Relaxed structures: Pb2SSe

Films of Pb2SSe were cut with (001), (100), (110) or (101) faces. Each has the bulk's composition, and bare surfaces. Indices refer to the conventional cell of the ordered crystal (P4/nmm). On the cubic axes of the simpler crystal in which S and Se aren't told apart, (001) is of the type {100}, (100) is of the type {110}, (110) is of the type {100} and (101) is of the type {221}. The in-plane lattice was held at the bulk's, and all atoms relaxed.

Pb2SSe (P4/nmm), relaxed in HSE06:
{"group": "P4/nmm", "origin": 2, "cell": {"a": 4.293, "c": 12.161}, "sites": [["Pb", "2c", 0.25, 0.25, 0.1302], ["Pb", "2c", 0.25, 0.25, 0.6202], ["S", "2c", 0.25, 0.25, 0.3773], ["Se", "2c", 0.25, 0.25, 0.8741]]}

Pb2SSe (P4/nmm), relaxed in r2SCAN+SOC:
{"group": "P4/nmm", "origin": 2, "cell": {"a": 4.286, "c": 12.168}, "sites": [["Pb", "2c", 0.25, 0.25, 0.1284], ["Pb", "2c", 0.25, 0.25, 0.6183], ["S", "2c", 0.25, 0.25, 0.3807], ["Se", "2c", 0.25, 0.25, 0.8772]]}

The (001) surface of Pb2SSe (P4/nmm), 12.3 Å film, relaxed in HSE06:
8
Lattice="4.2934 0 0 0 4.2934 0 0 0 22.1968" pbc="T T F"
Se 1.073 1.073 6.634
Pb 3.22 3.22 6.669
S 3.22 3.22 9.388
Pb 1.073 1.073 9.474
Pb 3.22 3.22 12.722
S 1.073 1.073 12.808
Pb 1.073 1.073 15.528
Se 3.22 3.22 15.563

The (001) surface of Pb2SSe (P4/nmm), 12.3 Å film, relaxed in PBEsol:
8
Lattice="4.2448 0 0 0 4.2448 0 0 0 22.1968" pbc="T T F"
Se 1.061 1.061 6.678
Pb 3.184 3.184 6.767
S 3.184 3.184 9.51
Pb 1.061 1.061 9.556
Pb 3.184 3.184 12.641
S 1.061 1.061 12.687
Pb 1.061 1.061 15.43
Se 3.184 3.184 15.519

The (001) surface of Pb2SSe (P4/nmm), 12.3 Å film, relaxed in r2SCAN:
8
Lattice="4.2975 0 0 0 4.2975 0 0 0 22.1968" pbc="T T F"
Se 1.074 1.074 6.647
Pb 3.223 3.223 6.67
S 3.223 3.223 9.405
Pb 1.074 1.074 9.501
Pb 3.223 3.223 12.696
S 1.074 1.074 12.792
Pb 1.074 1.074 15.527
Se 3.223 3.223 15.55

The (001) surface of Pb2SSe (P4/nmm), 12.3 Å film, relaxed in r2SCAN+SOC:
8
Lattice="4.2843 0 0 0 4.2843 0 0 0 22.1968" pbc="T T F"
Se 1.071 1.071 6.653
Pb 3.213 3.213 6.663
S 3.213 3.213 9.377
Pb 1.071 1.071 9.487
Pb 3.213 3.213 12.71
S 1.071 1.071 12.82
Pb 1.071 1.071 15.533
Se 3.213 3.213 15.544

The (100) surface of Pb2SSe (P4/nmm), 13.0 Å film, relaxed in HSE06:
24
Lattice="4.2934 0 0 0 12.1618 0 0 0 23.8475" pbc="T T F"
Se 1.073 10.749 6.424
Pb 1.073 1.459 6.48
Pb 1.073 7.394 6.499
S 1.073 4.686 6.837
S 3.22 7.662 8.207
Pb 3.22 10.584 8.316
Se 3.22 1.601 8.351
Pb 3.22 4.621 8.56
Pb 1.073 7.55 10.88
Se 1.073 10.635 10.943
Pb 1.073 1.584 10.984
S 1.073 4.564 11.201
S 3.22 7.598 12.647
Se 3.22 1.527 12.904
Pb 3.22 10.578 12.863
Pb 3.22 4.612 12.968
Pb 1.073 7.541 15.287
Pb 1.073 1.578 15.532
Se 1.073 10.56 15.496
S 1.073 4.5 15.64
S 3.22 7.476 17.01
Pb 3.22 4.768 17.349
Se 3.22 1.413 17.423
Pb 3.22 10.703 17.368

The (100) surface of Pb2SSe (P4/nmm), 13.0 Å film, relaxed in PBEsol:
24
Lattice="4.2448 0 0 0 12.0336 0 0 0 23.8475" pbc="T T F"
Se 1.061 10.601 6.508
Pb 1.061 1.474 6.631
Pb 1.061 7.34 6.674
S 1.061 4.592 6.941
S 3.184 7.559 8.41
Pb 3.184 10.483 8.424
Se 3.184 1.552 8.522
Pb 3.184 4.566 8.698
Pb 1.061 7.469 10.876
Se 1.061 10.527 10.905
Pb 1.061 1.564 10.995
S 1.061 4.515 11.165
S 3.184 7.519 12.683
Se 3.184 1.506 12.943
Pb 3.184 10.47 12.853
Pb 3.184 4.565 12.971
Pb 1.061 7.468 15.15
Se 1.061 10.482 15.326
Pb 1.061 1.551 15.424
S 1.061 4.475 15.437
S 3.184 7.441 16.906
Pb 3.184 4.694 17.174
Pb 3.184 10.559 17.216
Se 3.184 1.433 17.339

The (100) surface of Pb2SSe (P4/nmm), 13.0 Å film, relaxed in r2SCAN:
24
Lattice="4.2975 0 0 0 12.1741 0 0 0 23.8475" pbc="T T F"
Se 1.074 10.759 6.435
Pb 1.074 1.461 6.483
Pb 1.074 7.395 6.505
S 1.074 4.686 6.868
S 3.223 7.67 8.223
Pb 3.223 10.593 8.334
Se 3.223 1.603 8.363
Pb 3.223 4.621 8.603
Pb 1.074 7.554 10.856
Se 1.074 10.645 10.942
Pb 1.074 1.587 10.977
S 1.074 4.568 11.213
S 3.223 7.606 12.635
Se 3.223 1.529 12.905
Pb 3.223 10.587 12.871
Pb 3.223 4.62 12.992
Pb 1.074 7.553 15.245
Pb 1.074 1.581 15.514
Se 1.074 10.571 15.485
S 1.074 4.504 15.625
S 3.223 7.488 16.979
Pb 3.223 4.779 17.342
Se 3.223 1.415 17.412
Pb 3.223 10.713 17.364

The (100) surface of Pb2SSe (P4/nmm), 13.0 Å film, relaxed in r2SCAN+SOC:
24
Lattice="4.2843 0 0 0 12.1556 0 0 0 23.8475" pbc="T T F"
Pb 1.071 7.406 6.447
Se 1.071 10.785 6.419
Pb 1.071 1.494 6.452
S 1.071 4.724 6.879
S 3.213 7.711 8.15
Se 3.213 1.658 8.326
Pb 3.213 10.588 8.304
Pb 3.213 4.635 8.604
Pb 1.071 7.54 10.832
Se 1.071 10.623 10.949
Pb 1.071 1.596 10.989
S 1.071 4.56 11.254
S 3.213 7.595 12.593
Se 3.213 1.533 12.898
Pb 3.213 10.56 12.859
Pb 3.213 4.615 13.015
Pb 1.071 7.521 15.243
Pb 1.071 1.568 15.544
Se 1.071 10.498 15.522
S 1.071 4.445 15.698
S 3.213 7.431 16.969
Se 3.213 1.371 17.428
Pb 3.213 4.75 17.401
Pb 3.213 10.661 17.396

The (110) surface of Pb2SSe (P4/nmm), 12.3 Å film, relaxed in HSE06:
32
Lattice="12.1618 0 0 0 6.0718 0 0 0 22.2044" pbc="T T F"
Se 1.526 0 6.552
Pb 4.61 0 6.591
Pb 10.585 0 6.557
Pb 1.577 3.036 6.557
Pb 7.552 3.036 6.591
Se 10.636 3.036 6.552
S 7.593 0 6.726
S 4.568 3.036 6.726
S 4.572 0 9.266
S 7.59 3.036 9.266
Pb 1.578 0 9.394
Pb 7.548 0 9.404
Se 10.641 0 9.378
Se 1.521 3.036 9.378
Pb 4.614 3.036 9.404
Pb 10.584 3.036 9.394
Se 1.521 0 12.827
Pb 4.614 0 12.801
Pb 10.584 0 12.81
Pb 1.578 3.036 12.81
Pb 7.548 3.036 12.801
Se 10.641 3.036 12.827
S 7.59 0 12.939
S 4.572 3.036 12.939
S 4.568 0 15.478
S 7.593 3.036 15.478
Pb 1.577 0 15.647
Pb 7.552 0 15.613
Pb 4.61 3.036 15.613
Pb 10.585 3.036 15.647
Se 10.636 0 15.653
Se 1.526 3.036 15.653

The (110) surface of Pb2SSe (P4/nmm), 12.3 Å film, relaxed in PBEsol:
32
Lattice="12.0336 0 0 0 6.003 0 0 0 22.2044" pbc="T T F"
Se 1.501 0 6.611
Se 10.533 3.002 6.611
Pb 4.572 0 6.725
Pb 10.476 0 6.659
Pb 1.558 3.002 6.659
Pb 7.462 3.002 6.725
S 7.505 0 6.812
S 4.528 3.002 6.812
S 4.518 0 9.427
S 7.516 3.002 9.427
Pb 1.56 0 9.478
Pb 7.476 0 9.528
Se 10.528 0 9.497
Se 1.506 3.002 9.497
Pb 4.557 3.002 9.528
Pb 10.474 3.002 9.478
Se 1.506 0 12.708
Pb 4.557 0 12.677
Pb 10.474 0 12.726
Pb 1.56 3.002 12.726
Pb 7.476 3.002 12.677
Se 10.528 3.002 12.708
S 7.516 0 12.778
S 4.518 3.002 12.778
S 4.528 0 15.392
S 7.505 3.002 15.392
Pb 1.558 0 15.545
Pb 7.462 0 15.479
Pb 4.572 3.002 15.479
Pb 10.476 3.002 15.545
Se 10.533 0 15.593
Se 1.501 3.002 15.593

The (110) surface of Pb2SSe (P4/nmm), 12.3 Å film, relaxed in r2SCAN:
32
Lattice="12.1741 0 0 0 6.0776 0 0 0 22.2044" pbc="T T F"
Se 1.523 0 6.567
Pb 4.619 0 6.603
Pb 10.597 0 6.558
Pb 1.577 3.039 6.558
Pb 7.555 3.039 6.603
Se 10.651 3.039 6.567
S 7.597 0 6.75
S 4.577 3.039 6.75
S 4.572 0 9.29
S 7.602 3.039 9.29
Pb 1.58 0 9.421
Pb 7.558 0 9.444
Se 10.648 0 9.389
Se 1.526 3.039 9.389
Pb 4.616 3.039 9.444
Pb 10.594 3.039 9.421
Se 1.526 0 12.815
Pb 4.616 0 12.761
Pb 10.594 0 12.784
Pb 1.58 3.039 12.784
Pb 7.558 3.039 12.761
Se 10.648 3.039 12.815
S 7.602 0 12.914
S 4.572 3.039 12.914
S 4.577 0 15.454
S 7.597 3.039 15.454
Pb 1.577 0 15.647
Pb 7.555 0 15.602
Se 10.651 0 15.637
Se 1.523 3.039 15.637
Pb 4.619 3.039 15.602
Pb 10.597 3.039 15.647

The (110) surface of Pb2SSe (P4/nmm), 12.3 Å film, relaxed in r2SCAN+SOC:
32
Lattice="12.1556 0 0 0 6.0589 0 0 0 22.2044" pbc="T T F"
Se 1.52 0 6.577
Pb 4.613 0 6.579
Pb 10.582 0 6.551
Pb 1.574 3.029 6.551
Pb 7.543 3.029 6.579
Se 10.636 3.029 6.577
S 7.583 0 6.759
S 4.573 3.029 6.759
S 4.565 0 9.243
S 7.591 3.029 9.243
Pb 1.581 0 9.407
Pb 7.543 0 9.428
Se 10.629 0 9.361
Se 1.526 3.029 9.361
Pb 4.613 3.029 9.428
Pb 10.574 3.029 9.407
Se 1.526 0 12.843
Pb 4.613 0 12.777
Pb 10.574 0 12.797
Pb 1.581 3.029 12.797
Pb 7.543 3.029 12.777
Se 10.629 3.029 12.843
S 7.591 0 12.961
S 4.565 3.029 12.961
S 4.573 0 15.445
S 7.583 3.029 15.445
Pb 7.543 0 15.626
Se 10.636 0 15.628
Se 1.52 3.029 15.628
Pb 4.613 3.029 15.626
Pb 1.574 0 15.654
Pb 10.582 3.029 15.654

The (101) surface of Pb2SSe (P4/nmm), 12.3 Å film, relaxed in HSE06:
24
Lattice="12.8974 0 0 0 4.2934 0 0 0 24.2605" pbc="T T F"
Se 11.049 3.22 6.457
Pb 4.994 1.073 6.814
Pb 0.769 3.22 7.372
S 7.37 1.073 7.931
Pb 10.329 1.073 8.193
S 4.127 3.22 8.294
Se 0.456 1.073 9.255
Pb 6.813 3.22 9.659
Pb 3.285 1.073 10.622
Se 9.62 3.22 10.746
Pb 12.521 3.22 11.652
S 6.007 1.073 11.944
S 2.605 3.22 12.317
Pb 8.989 1.073 12.609
Se 11.89 1.073 13.515
Pb 5.328 3.22 13.638
Pb 1.799 1.073 14.601
Se 8.157 3.22 15.005
S 4.485 1.073 15.967
Pb 11.181 3.22 16.068
S 1.243 3.22 16.329
Pb 7.843 1.073 16.889
Pb 3.619 3.22 17.447
Se 10.461 1.073 17.803

The (101) surface of Pb2SSe (P4/nmm), 12.3 Å film, relaxed in PBEsol:
24
Lattice="12.7603 0 0 0 4.2448 0 0 0 24.2605" pbc="T T F"
Se 10.935 3.184 6.52
Pb 4.861 1.061 6.929
Pb 0.766 3.184 7.484
S 7.274 1.061 7.948
Pb 10.187 1.061 8.262
S 4.004 3.184 8.444
Se 0.415 1.061 9.379
Pb 6.737 3.184 9.711
Pb 3.24 1.061 10.644
Se 9.545 3.184 10.7
Pb 12.395 3.184 11.681
S 5.965 1.061 11.89
S 2.556 3.184 12.37
Pb 8.886 1.061 12.58
Se 11.736 1.061 13.56
Pb 5.281 3.184 13.616
Pb 1.784 1.061 14.549
Se 8.106 3.184 14.881
S 4.517 1.061 15.816
Pb 11.094 3.184 15.998
S 1.247 3.184 16.313
Pb 7.755 1.061 16.777
Pb 3.66 3.184 17.331
Se 10.346 1.061 17.74

The (101) surface of Pb2SSe (P4/nmm), 12.3 Å film, relaxed in r2SCAN:
24
Lattice="12.9103 0 0 0 4.2975 0 0 0 24.2605" pbc="T T F"
Se 11.046 3.223 6.46
Pb 4.963 1.074 6.831
Pb 0.773 3.223 7.357
S 7.367 1.074 7.912
Pb 10.322 1.074 8.196
S 4.108 3.223 8.332
Se 0.462 1.074 9.246
Pb 6.823 3.223 9.664
Pb 3.281 1.074 10.622
Se 9.628 3.223 10.749
Pb 12.541 3.223 11.646
S 6.022 1.074 11.928
S 2.599 3.223 12.332
Pb 8.99 1.074 12.614
Se 11.904 1.074 13.512
Pb 5.34 3.223 13.639
Pb 1.798 1.074 14.597
Se 8.159 3.223 15.014
S 4.513 1.074 15.929
Pb 11.209 3.223 16.065
S 1.255 3.223 16.348
Pb 7.848 1.074 16.904
Pb 3.658 3.223 17.429
Se 10.485 1.074 17.801

The (101) surface of Pb2SSe (P4/nmm), 12.3 Å film, relaxed in r2SCAN+SOC (doubtful: this method may have relaxed the cell to another structure than the given one):
24
Lattice="12.8885 0 0 0 4.2843 0 0 0 24.2605" pbc="T T F"
Pb 5.494 1.071 6.584
Se 10.866 3.213 6.848
Pb 0.825 3.213 6.965
S 4.248 3.213 7.715
S 7.494 1.071 8.403
Pb 10.352 1.071 8.637
Se 0.865 1.071 8.823
Pb 6.657 3.213 10
Pb 3.419 1.071 10.166
Se 9.247 3.213 11.174
Pb 12.716 3.213 11.248
S 2.562 3.213 11.75
S 6.045 1.071 12.51
Pb 8.779 1.071 13.013
Se 12.249 1.071 13.086
Pb 5.188 3.213 14.094
Pb 1.95 1.071 14.261
Se 7.741 3.213 15.438
Pb 11.143 3.213 15.623
S 1.113 3.213 15.857
S 4.358 1.071 16.546
Pb 7.781 1.071 17.296
Se 10.63 1.071 17.412
Pb 3.112 3.213 17.676
